Relaxed structures: NiFe

Films of NiFe with (001) faces were cut to different thicknesses. Each has the bulk's composition, and bare surfaces. Indices refer to the conventional cell of the ordered crystal (Pmma). On the hexagonal axes of the simpler crystal in which Fe and Ni aren't told apart, (001) is of the type {10-10}. The in-plane lattice was held at the bulk's, and all atoms relaxed.

NiFe (Pmma), spin-polarized, relaxed in PBEsol (GPAW):
{"group": "Pmma", "cell": {"a": 4.068, "b": 2.477, "c": 4.317}, "sites": [["Fe", "2f", 0.25, 0.5, 0.1748], ["Ni", "2e", 0.25, 0, 0.6724]]}

The (001) surface of NiFe (Pmma), 4.3 Å film, spin-polarized, relaxed in PBEsol (GPAW):
4
Lattice="4.0681 0 0 0 2.4765 0 0 0 15.8085" pbc="T T F"
Fe 3.051 1.238 6.638
Ni 1.017 0 7.1
Ni 3.051 0 8.709
Fe 1.017 1.238 9.171

The (001) surface of NiFe (Pmma), 8.6 Å film, spin-polarized, relaxed in PBEsol (GPAW):
8
Lattice="4.0681 0 0 0 2.4765 0 0 0 20.114" pbc="T T F"
Fe 3.051 1.238 6.588
Ni 1.017 0 7.125
Ni 3.051 0 8.66
Fe 1.017 1.238 9.275
Fe 3.051 1.238 10.839
Ni 1.017 0 11.454
Ni 3.051 0 12.989
Fe 1.017 1.238 13.525

The (001) surface of NiFe (Pmma), 12.9 Å film, spin-polarized, relaxed in PBEsol (GPAW):
12
Lattice="4.0681 0 0 0 2.4765 0 0 0 24.4194" pbc="T T F"
Fe 3.051 1.238 6.578
Ni 1.017 0 7.121
Ni 3.051 0 8.649
Fe 1.017 1.238 9.28
Fe 3.051 1.238 10.814
Ni 1.017 0 11.459
Ni 3.051 0 12.96
Fe 1.017 1.238 13.606
Fe 3.051 1.238 15.14
Ni 1.017 0 15.771
Ni 3.051 0 17.299
Fe 1.017 1.238 17.841

The (001) surface of NiFe (Pmma), 17.2 Å film, spin-polarized, relaxed in PBEsol (GPAW):
16
Lattice="4.0681 0 0 0 2.4765 0 0 0 28.7249" pbc="T T F"
Fe 3.051 1.238 6.569
Ni 1.017 0 7.112
Ni 3.051 0 8.639
Fe 1.017 1.238 9.271
Fe 3.051 1.238 10.806
Ni 1.017 0 11.454
Ni 3.051 0 12.949
Fe 1.017 1.238 13.607
Fe 3.051 1.238 15.118
Ni 1.017 0 15.776
Ni 3.051 0 17.271
Fe 1.017 1.238 17.919
Fe 3.051 1.238 19.454
Ni 1.017 0 20.086
Ni 3.051 0 21.613
Fe 1.017 1.238 22.156
